Relaxed structures: MgZn3O4

Films of MgZn3O4 with (010) faces were cut to different thicknesses. Each has the bulk's composition, and bare surfaces. Indices refer to the conventional cell of the ordered crystal (Cm). On the hexagonal axes of the simpler crystal in which Mg and Zn aren't told apart, (010) is of the type {11-20}. The in-plane lattice was held at the bulk's, and all atoms relaxed.

The (010) surface of MgZn3O4 (Cm), 4.9 Å film, relaxed in PBEsol (VASP):
24
Lattice="10.3886 0 0 -0.0008 5.6093 0 0 0 16.2552" pbc="T T F"
O 4.528 1.012 6.51
O 9.738 0.967 6.5
O 1.883 4.614 6.493
O 7.169 4.638 6.483
Mg 0.005 4.779 6.596
Zn 2.703 0.662 6.701
Zn 7.904 0.761 6.733
Zn 5.328 4.941 6.703
O 1.97 1.836 8.128
O 7.076 1.859 8.128
Zn 10.374 1.877 8.128
Mg 5.1 1.975 8.128
Zn 2.525 3.725 8.128
Zn 7.76 3.698 8.128
O 4.53 3.836 8.128
O 9.732 3.756 8.128
Zn 7.904 0.761 9.523
Zn 2.703 0.662 9.555
Zn 5.328 4.941 9.552
O 4.528 1.012 9.745
Mg 0.005 4.779 9.66
O 9.738 0.967 9.755
O 1.883 4.614 9.763
O 7.169 4.638 9.772

The (010) surface of MgZn3O4 (Cm), 6.5 Å film, relaxed in PBEsol (VASP):
32
Lattice="10.3886 0 0 -0.0008 5.6093 0 0 0 17.8829" pbc="T T F"
O 1.873 4.64 6.44
O 4.544 0.96 6.53
O 9.723 0.977 6.497
O 7.195 4.641 6.495
Mg 10.385 4.801 6.582
Zn 2.714 0.667 6.739
Zn 7.903 0.759 6.846
Zn 5.355 4.898 6.766
Zn 2.557 3.726 7.992
O 1.97 1.849 8.12
Mg 5.134 1.923 8.105
Zn 10.371 1.91 8.058
Zn 7.785 3.693 8.095
O 4.538 3.787 8.136
O 9.756 3.783 8.113
O 7.102 1.861 8.198
O 9.733 0.982 9.747
O 1.908 4.665 9.684
Zn 2.591 0.889 9.788
O 4.562 0.978 9.769
Zn 5.176 4.714 9.825
O 7.164 4.653 9.762
Mg 10.328 4.728 9.777
Zn 7.752 0.921 9.89
Zn 2.708 3.564 11.037
Zn 0.162 2.093 11.117
Zn 7.908 3.471 11.144
Mg 5.192 1.996 11.301
O 2.001 1.836 11.388
O 7.068 1.836 11.443
O 4.528 3.782 11.386
O 9.738 3.764 11.353

The (010) surface of MgZn3O4 (Cm), 8.1 Å film, relaxed in PBEsol (VASP):
40
Lattice="10.3886 0 0 -0.0008 5.6093 0 0 0 19.5105" pbc="T T F"
O 4.542 0.967 6.512
O 9.745 0.959 6.497
O 1.885 4.625 6.483
O 7.197 4.642 6.485
Mg 0.008 4.777 6.59
Zn 2.716 0.662 6.736
Zn 5.357 4.909 6.74
Zn 7.917 0.762 6.793
O 1.976 1.85 8.117
Mg 5.13 1.931 8.091
O 7.102 1.874 8.141
Zn 10.379 1.878 8.085
Zn 2.554 3.736 8.071
Zn 7.782 3.714 8.108
O 4.546 3.794 8.119
O 9.755 3.751 8.114
Zn 2.582 0.906 9.755
Zn 7.784 0.944 9.755
O 9.761 0.947 9.755
O 4.564 1.008 9.755
O 1.951 4.645 9.755
Zn 5.149 4.739 9.755
O 7.154 4.668 9.755
Mg 10.359 4.665 9.755
O 1.976 1.85 11.393
Mg 5.13 1.931 11.419
O 7.102 1.874 11.37
Zn 10.379 1.878 11.425
Zn 2.554 3.736 11.44
Zn 7.782 3.714 11.402
O 4.546 3.794 11.391
O 9.755 3.751 11.397
Zn 7.917 0.762 12.717
Zn 2.716 0.662 12.774
Zn 5.357 4.909 12.771
Mg 0.008 4.777 12.92
O 4.542 0.967 12.999
O 9.745 0.959 13.013
O 1.885 4.625 13.027
O 7.197 4.642 13.026
